Relaxed structures: Pt4S2Se3Te3

One point defect at a time was put into Pt4S2Se3Te3: Se vacancy (site 1 of 3); Se-on-Te antisite (site 3 of 3); Pt vacancy (site 2 of 4). The perfect cell has 24 atoms. Its lattice was held, and the atoms relaxed.

Pt4S2Se3Te3 (Pm), relaxed in PBEsol:
{"group": "Pm", "cell": {"a": 4.939, "b": 3.833, "c": 13.233, "beta": 90.44}, "sites": [["Pt", "1a", 0.0064, 0, 0.4985], ["Pt", "1a", 0.9991, 0, 0.0034], ["Pt", "1b", 0.0089, 0.5, 0.243], ["Pt", "1b", 0.9951, 0.5, 0.7554], ["S", "1a", 0.2186, 0, 0.8399], ["S", "1a", 0.7771, 0, 0.1637], ["Se", "1b", 0.2503, 0.5, 0.5868], ["Se", "1b", 0.2682, 0.5, 0.0813], ["Se", "1b", 0.7633, 0.5, 0.4109], ["Te", "1a", 0.2946, 0, 0.3296], ["Te", "1a", 0.7144, 0, 0.666], ["Te", "1b", 0.704, 0.5, 0.9216]]}

A neutral Se vacancy (site 1 of 3) in Pt4S2Se3Te3 (Pm), 24-atom cell, relaxed in PBEsol:
23
Lattice="-4.9391 -3.8329 -0.0213 4.9391 -3.8329 0.0213 0.0453 3.8329 13.2333" pbc="T T T"
Pt 0.028 -5.757 0.04
Pt 0.028 -1.908 0.04
Se -1.323 -3.833 1.007
Se 3.628 -3.833 1.116
S 1.081 -5.716 2.19
S 1.081 -1.949 2.19
Pt -0.079 -3.833 3.236
Pt -0.019 0 3.221
Te -1.471 -1.933 4.402
Te 3.468 -1.9 4.424
Se 1.29 0 5.333
Se 1.074 -3.833 5.515
Pt -0.011 -1.911 6.593
Pt 4.928 -1.922 6.614
Se -1.174 0 7.727
Te -3.55 -1.887 8.771
Te 1.389 -1.946 8.793
Pt 0.091 -3.833 10.019
Pt 0.047 0 9.988
S -1.008 -1.958 11.098
S -1.008 1.958 11.098
Te -3.381 0 12.232
Te 1.513 0 12.174

A neutral Se-on-Te antisite (site 3 of 3) in Pt4S2Se3Te3 (Pm), 24-atom cell, relaxed in PBEsol:
24
Lattice="-4.9391 -3.8329 -0.0213 4.9391 -3.8329 0.0213 0.0453 3.8329 13.2333" pbc="T T T"
Pt -0.013 -1.916 0.047
Pt -0.033 -5.749 0.071
Se 3.591 -3.851 1.115
Se -1.348 -3.815 1.094
S 1.033 -5.749 2.211
S 1.106 -1.916 2.165
Pt -0.044 -3.81 3.24
Pt -0.044 -0.023 3.24
Se -1.268 -1.916 4.353
Te 3.501 -1.916 4.39
Se 1.225 -3.851 5.434
Se 1.225 0.018 5.434
Pt 0.021 -1.916 6.544
Pt 4.945 -1.916 6.613
Se -1.198 -3.819 7.724
Se -1.198 -0.014 7.724
Te -3.502 -1.916 8.802
Te 1.42 -1.916 8.788
Pt 0.051 -3.826 9.987
Pt 0.051 -0.006 9.987
S -1.053 -1.916 11.119
S -1.047 1.916 11.101
Te -3.461 0.01 12.191
Te 1.478 -0.01 12.212

A neutral Pt vacancy (site 2 of 4) in Pt4S2Se3Te3 (Pm), 24-atom cell, relaxed in PBEsol:
23
Lattice="-4.9391 -3.8329 -0.0213 4.9391 -3.8329 0.0213 0.0453 3.8329 13.2333" pbc="T T T"
Pt 0.039 -5.77 0.037
Pt 0.039 -1.896 0.037
Se -1.267 -3.833 1.029
Se 3.595 -3.833 1.065
S 1.123 -5.748 2.168
S 1.123 -1.918 2.168
Pt -0.037 -3.833 3.201
Pt -0.04 0 3.219
Te -1.442 -1.912 4.363
Te 3.497 -1.921 4.385
Se 1.203 -3.833 5.395
Se 1.148 0 5.48
Pt -0.011 -1.93 6.6
Pt 4.928 -1.902 6.622
Se -1.203 -3.833 7.753
Se -1.292 0 7.875
Te -3.456 -1.853 8.746
Te 1.484 -1.98 8.767
Pt 0.05 -3.833 10.017
S -1.128 -2.118 11.237
S -1.128 2.118 11.237
Te 1.525 0 12.024
Te -3.394 0 12.169
